Relaxed structures: HfW3Mo2N6

Hydrostatic pressure was applied to HfW3Mo2N6. The atoms and the lattice relaxed at each pressure.

HfW3Mo2N6 (C2/m), at 2 GPa, relaxed in PBE (VASP):
{"group": "C2/m", "cell": {"a": 14.91, "b": 2.893, "c": 5.78, "beta": 90.12}, "sites": [["Hf", "2b", 0, 0.5, 0], ["Mo", "4i", 0.1721, 0, 0.9999], ["N", "4i", 0.0558, 0, 0.2529], ["N", "4i", 0.113, 0.5, 0.7477], ["N", "4i", 0.2216, 0.5, 0.2559], ["W", "2d", 0, 0.5, 0.5], ["W", "4i", 0.1666, 0, 0.4998]]}

HfW3Mo2N6 (C2/m), at 4 GPa, relaxed in PBE (VASP):
{"group": "C2/m", "cell": {"a": 14.878, "b": 2.887, "c": 5.771, "beta": 90.12}, "sites": [["Hf", "2b", 0, 0.5, 0], ["Mo", "4i", 0.1721, 0, 0.9999], ["N", "4i", 0.0558, 0, 0.2528], ["N", "4i", 0.113, 0.5, 0.7478], ["N", "4i", 0.2215, 0.5, 0.2558], ["W", "2d", 0, 0.5, 0.5], ["W", "4i", 0.1666, 0, 0.4998]]}

HfW3Mo2N6 (C2/m), at 6 GPa, relaxed in PBE (VASP):
{"group": "C2/m", "cell": {"a": 14.847, "b": 2.881, "c": 5.763, "beta": 90.12}, "sites": [["Hf", "2b", 0, 0.5, 0], ["Mo", "4i", 0.172, 0, 0], ["N", "4i", 0.0559, 0, 0.2528], ["N", "4i", 0.113, 0.5, 0.7479], ["N", "4i", 0.2215, 0.5, 0.2557], ["W", "2d", 0, 0.5, 0.5], ["W", "4i", 0.1666, 0, 0.4998]]}
